Relaxed structures: Zn3SSe2

In Zn3SSe2, one Se atom in 10 was replaced by P or As. All runs used one cell of 30 atoms, in which the atoms and the lattice relaxed.

Zn3SSe2 (I-4m2), relaxed in r2SCAN+D3(BJ)-ATM:
{"group": "I-4m2", "cell": {"a": 3.926, "c": 16.644}, "sites": [["S", "2c", 0, 0.5, 0.25], ["Se", "4f", 0, 0.5, 0.5862], ["Zn", "2a", 0, 0, 0], ["Zn", "4e", 0, 0, 0.3275]]}

P substituting for Se in Zn3SSe2 (I-4m2), 1 in 10, relaxed in r2SCAN:
30
Lattice="-7.8437 3.9506 0 3.9087 7.875 0 5.8762 1.9622 -8.3303" pbc="T T T"
Zn 5.866 9.842 -8.323
Se -0.029 5.912 -6.899
Se 3.911 5.905 -6.889
Se 0.008 9.849 -6.899
Se 3.893 9.843 -6.895
Se 7.839 9.842 -6.895
Zn 0.001 3.943 -5.464
Zn -0.011 7.88 -5.46
Zn -0.022 11.817 -5.464
Zn 3.915 3.93 -5.449
Zn 3.908 7.88 -5.449
S -1.965 3.943 -4.162
S 1.955 3.945 -4.156
S -1.967 7.888 -4.158
S 1.946 7.873 -4.158
S 5.868 7.865 -4.156
Zn 1.957 1.967 -2.878
Zn -1.969 5.915 -2.876
Zn 1.948 9.846 -2.876
Zn 2.061 5.914 -2.812
Zn -2.082 9.847 -2.812
Se -0.005 1.968 -1.42
Se -3.925 5.917 -1.42
Se 0.009 5.915 -1.438
Se -0.03 9.846 -1.438
P -3.932 9.856 -1.427
Zn 3.899 7.766 -0.092
Zn -3.92 7.995 -0.092
Zn -3.933 3.937 0
Zn 0.004 3.948 0

P substituting for Se in Zn3SSe2 (I-4m2), 1 in 10, relaxed in PBEsol:
30
Lattice="-7.8076 3.9202 0 3.8971 7.8271 0 5.8524 1.9534 -8.2717" pbc="T T T"
Zn 1.939 5.861 -8.27
Zn 5.858 5.878 -8.27
Zn 5.847 9.783 -8.263
Se -0.026 5.875 -6.852
Se 0.015 9.785 -6.852
Se 3.878 9.782 -6.85
Se 7.816 9.784 -6.85
Se 3.898 5.87 -6.84
Zn 0.003 3.917 -5.423
Zn 3.901 3.907 -5.406
Zn -0.005 7.83 -5.415
Zn 3.896 7.832 -5.406
Zn -0.013 11.743 -5.423
S -1.954 3.916 -4.134
S 1.947 3.922 -4.128
S -1.954 7.839 -4.128
S 1.943 7.821 -4.128
S 5.85 7.817 -4.128
Zn 1.95 1.956 -2.862
Zn -1.96 5.876 -2.857
Zn 1.95 9.783 -2.857
Zn 2.052 5.873 -2.788
Zn -2.063 9.787 -2.788
Se 0 1.955 -1.411
Se -3.908 5.877 -1.411
Se 0.008 5.877 -1.432
P -3.909 9.79 -1.425
Se -0.018 9.782 -1.432
Zn 3.892 7.721 -0.091
Zn -3.903 7.938 -0.091

P substituting for Se in Zn3SSe2 (I-4m2), 1 in 10, relaxed in r2SCAN+D3(BJ)-ATM:
30
Lattice="-7.8186 3.9299 0 3.9021 7.8453 0 5.8603 1.9577 -8.2896" pbc="T T T"
Zn 1.941 5.876 -8.289
Zn 5.866 5.891 -8.289
Zn 5.855 9.806 -8.282
Se -0.025 5.889 -6.866
Se 3.904 5.883 -6.855
Se 0.014 9.808 -6.866
Se 3.885 9.805 -6.863
Se 7.824 9.807 -6.863
Zn 0.002 3.926 -5.437
Zn 3.907 3.916 -5.421
Zn -0.006 7.848 -5.43
Zn 3.9 7.85 -5.421
Zn -0.014 11.77 -5.437
S -1.957 3.926 -4.142
S 1.95 3.93 -4.137
S 1.945 7.84 -4.137
S 5.857 7.836 -4.137
S -1.957 7.857 -4.137
Zn 1.952 1.961 -2.866
Zn -1.962 5.89 -2.862
Zn 1.95 9.806 -2.862
Zn 2.056 5.887 -2.794
Zn -2.068 9.809 -2.794
Se -0.002 1.961 -1.414
Se -3.912 5.89 -1.414
Se 0.009 5.89 -1.433
P -3.915 9.813 -1.424
Se -0.021 9.806 -1.433
Zn 3.896 7.739 -0.092
Zn -3.907 7.958 -0.092

As substituting for Se in Zn3SSe2 (I-4m2), 1 in 10, spin-polarized, relaxed in r2SCAN:
30
Lattice="-7.778 3.929 0 3.9202 7.9205 0 5.8491 1.9957 -8.4239" pbc="T T T"
Zn 1.954 5.922 -8.417
Zn 5.874 5.965 -8.417
Se 3.914 5.944 -6.963
Se 3.914 9.886 -6.981
Se 7.834 9.921 -6.981
Se 0.022 5.944 -6.934
Se 0.028 9.872 -6.934
Zn 0.002 3.938 -5.54
Zn 3.916 3.956 -5.533
Zn 0.025 7.908 -5.498
Zn 3.912 7.932 -5.533
Zn 0.048 11.878 -5.54
S -1.935 3.948 -4.198
S 1.958 3.934 -4.23
S -1.93 7.89 -4.193
S 1.98 7.926 -4.193
S 5.87 7.953 -4.23
Zn 2.045 5.906 -2.972
Zn -1.995 9.91 -2.972
Zn 1.954 1.983 -2.894
Zn -1.913 5.917 -2.892
Zn 1.963 9.899 -2.892
Se 0.089 5.935 -1.45
Se -0.039 9.881 -1.45
Se -0.003 2.002 -1.429
Se -3.867 5.894 -1.429
As -3.864 9.873 -1.389
Zn -3.907 7.921 -0.029
Zn 0.025 7.908 -0.003
Zn -3.822 11.824 -0.029

As substituting for Se in Zn3SSe2 (I-4m2), 1 in 10, spin-polarized, relaxed in PBEsol:
30
Lattice="-7.8166 3.9129 0 3.914 7.837 0 5.8653 1.9621 -8.324" pbc="T T T"
Zn 1.954 5.862 -8.322
Zn 5.871 5.895 -8.322
Zn 5.87 9.797 -8.321
Se 0.002 5.881 -6.881
Se 3.913 5.878 -6.886
Se 0.007 9.788 -6.881
Se 3.909 9.785 -6.889
Se 7.831 9.808 -6.889
Zn -0.002 3.911 -5.461
Zn 0.011 11.759 -5.461
Zn 3.908 3.921 -5.441
Zn 0.005 7.835 -5.442
Zn 3.918 7.836 -5.441
S -1.952 3.916 -4.161
S 1.946 3.915 -4.169
S -1.95 7.829 -4.163
S 1.959 7.841 -4.163
S 5.88 7.842 -4.169
Zn 1.956 1.96 -2.879
Zn -1.962 5.875 -2.873
Zn 2.007 5.873 -2.86
Zn -1.998 9.797 -2.86
Zn 1.971 9.794 -2.873
Se 0.007 1.968 -1.424
Se -3.912 5.864 -1.424
Se 0.005 5.882 -1.442
As -3.904 9.791 -1.428
Se 0.004 9.787 -1.442
Zn -3.911 7.873 -0.028
Zn -3.896 11.709 -0.028

As substituting for Se in Zn3SSe2 (I-4m2), 1 in 10, spin-polarized, relaxed in r2SCAN+D3(BJ)-ATM:
30
Lattice="-7.7457 3.9265 0 3.8909 7.8895 0 5.8183 1.9815 -8.3966" pbc="T T T"
Zn 1.936 5.899 -8.39
Zn 5.839 5.939 -8.39
Se 3.886 9.848 -6.952
Se 7.779 9.88 -6.952
Se 0.01 5.922 -6.915
Se 3.887 5.919 -6.94
Se 0.019 9.842 -6.915
Zn -0.002 3.927 -5.521
Zn 3.888 3.939 -5.514
Zn 0.014 7.882 -5.488
Zn 3.886 7.899 -5.514
Zn 0.031 11.837 -5.521
S -1.931 3.937 -4.183
S 1.944 3.922 -4.21
S -1.929 7.861 -4.184
S 1.958 7.903 -4.184
S 5.831 7.916 -4.21
Zn 2.03 5.897 -2.967
Zn -2.001 9.867 -2.967
Zn 1.942 1.974 -2.884
Zn -1.908 5.899 -2.883
Zn 1.937 9.865 -2.883
Se -0.009 1.996 -1.423
Se -3.853 5.878 -1.423
Se 0.086 5.917 -1.445
As -3.858 9.845 -1.38
Se -0.057 9.847 -1.445
Zn -3.885 7.898 -0.031
Zn 0.014 7.882 -0.004
Zn -3.832 11.793 -0.031
